Relaxed structures: ScAgZrSe4

One point defect at a time was put into ScAgZrSe4: Sc vacancy; Zr vacancy. The perfect cell has 28 atoms. Its lattice was held, and the atoms relaxed.

ScAgZrSe4 (Imma), relaxed in r2SCAN+D3(BJ)-ATM:
{"group": "Imma", "cell": {"a": 7.891, "b": 7.918, "c": 11.183}, "sites": [["Ag", "4e", 0, 0.25, 0.6205], ["Sc", "4a", 0, 0, 0], ["Se", "8h", 0, 0.0164, 0.2433], ["Se", "8i", 0.2316, 0.25, 0.0107], ["Zr", "4c", 0.25, 0.25, 0.25]]}

A neutral Sc vacancy in ScAgZrSe4 (Imma), 28-atom cell, relaxed in r2SCAN:
{"group": "P2/m", "cell": {"a": 7.957, "b": 7.923, "c": 11.234, "beta": 90.0}, "sites": [["Ag", "2m", 0.2687, 0, 0.625], ["Ag", "2n", 0.2531, 0.5, 0.8839], ["Sc", "1a", 0, 0, 0], ["Sc", "1f", 0, 0.5, 0.5], ["Sc", "1h", 0.5, 0.5, 0.5], ["Se", "2m", 0.0089, 0, 0.2455], ["Se", "2m", 0.4703, 0, 0.2369], ["Se", "2n", 0.011, 0.5, 0.2599], ["Se", "2n", 0.4792, 0.5, 0.2564], ["Se", "4o", 0.2385, 0.237, 0.0163], ["Se", "4o", 0.2512, 0.2688, 0.4921], ["Zr", "4o", 0.2458, 0.2466, 0.2491]]}

A neutral Sc vacancy in ScAgZrSe4 (Imma), 28-atom cell, relaxed in PBEsol:
{"group": "P2/m", "cell": {"a": 7.873, "b": 7.811, "c": 11.096, "beta": 90.0}, "sites": [["Ag", "2m", 0.2696, 0, 0.6269], ["Ag", "2n", 0.2535, 0.5, 0.8837], ["Sc", "1a", 0, 0, 0], ["Sc", "1f", 0, 0.5, 0.5], ["Sc", "1h", 0.5, 0.5, 0.5], ["Se", "2m", 0.0069, 0, 0.2462], ["Se", "2m", 0.472, 0, 0.2348], ["Se", "2n", 0.0089, 0.5, 0.2586], ["Se", "2n", 0.4808, 0.5, 0.2556], ["Se", "4o", 0.2412, 0.2362, 0.0153], ["Se", "4o", 0.2512, 0.2672, 0.4935], ["Zr", "4o", 0.2455, 0.2469, 0.2496]]}

A neutral Sc vacancy in ScAgZrSe4 (Imma), 28-atom cell, relaxed in r2SCAN+D3(BJ)-ATM:
{"group": "P2/m", "cell": {"a": 7.918, "b": 7.891, "c": 11.183, "beta": 90.0}, "sites": [["Ag", "2m", 0.2687, 0, 0.6253], ["Ag", "2n", 0.2519, 0.5, 0.8842], ["Sc", "1a", 0, 0, 0], ["Sc", "1f", 0, 0.5, 0.5], ["Sc", "1h", 0.5, 0.5, 0.5], ["Se", "2m", 0.0093, 0, 0.2458], ["Se", "2m", 0.473, 0, 0.2344], ["Se", "2n", 0.0115, 0.5, 0.2593], ["Se", "2n", 0.481, 0.5, 0.2563], ["Se", "4o", 0.241, 0.2356, 0.015], ["Se", "4o", 0.2512, 0.268, 0.4921], ["Zr", "4o", 0.2472, 0.2465, 0.2486]]}

A neutral Zr vacancy in ScAgZrSe4 (Imma), 28-atom cell, relaxed in r2SCAN:
{"group": "P2/m", "cell": {"a": 7.923, "b": 7.957, "c": 11.234, "beta": 90.0}, "sites": [["Ag", "2m", 0.2735, 0, 0.6415], ["Ag", "2n", 0.2535, 0.5, 0.8818], ["Sc", "4o", 0.2453, 0.2475, 0.2515], ["Se", "2m", 0.0109, 0, 0.2426], ["Se", "2m", 0.4649, 0, 0.2278], ["Se", "2n", 0.0109, 0.5, 0.2621], ["Se", "2n", 0.48, 0.5, 0.2607], ["Se", "4o", 0.2387, 0.2366, 0.014], ["Se", "4o", 0.251, 0.266, 0.4969], ["Zr", "1a", 0, 0, 0], ["Zr", "1f", 0, 0.5, 0.5], ["Zr", "1h", 0.5, 0.5, 0.5]]}

A neutral Zr vacancy in ScAgZrSe4 (Imma), 28-atom cell, relaxed in PBEsol:
{"group": "P2/m", "cell": {"a": 7.811, "b": 7.873, "c": 11.096, "beta": 90.0}, "sites": [["Ag", "2m", 0.2761, 0, 0.6417], ["Ag", "2n", 0.2543, 0.5, 0.8824], ["Sc", "4o", 0.2449, 0.2474, 0.2527], ["Se", "2m", 0.0091, 0, 0.2439], ["Se", "2m", 0.4665, 0, 0.2227], ["Se", "2n", 0.0092, 0.5, 0.2604], ["Se", "2n", 0.4809, 0.5, 0.2594], ["Se", "4o", 0.241, 0.2365, 0.0142], ["Se", "4o", 0.2512, 0.264, 0.4986], ["Zr", "1a", 0, 0, 0], ["Zr", "1f", 0, 0.5, 0.5], ["Zr", "1h", 0.5, 0.5, 0.5]]}

A neutral Zr vacancy in ScAgZrSe4 (Imma), 28-atom cell, relaxed in r2SCAN+D3(BJ)-ATM:
{"group": "P2/m", "cell": {"a": 7.891, "b": 7.918, "c": 11.183, "beta": 90.0}, "sites": [["Ag", "2m", 0.2749, 0, 0.6419], ["Ag", "2n", 0.2534, 0.5, 0.8817], ["Sc", "4o", 0.2458, 0.2471, 0.2513], ["Se", "2m", 0.0106, 0, 0.2431], ["Se", "2m", 0.4665, 0, 0.2238], ["Se", "2n", 0.0109, 0.5, 0.2616], ["Se", "2n", 0.4806, 0.5, 0.2602], ["Se", "4o", 0.2405, 0.236, 0.0134], ["Se", "4o", 0.2511, 0.2648, 0.497], ["Zr", "1a", 0, 0, 0], ["Zr", "1f", 0, 0.5, 0.5], ["Zr", "1h", 0.5, 0.5, 0.5]]}
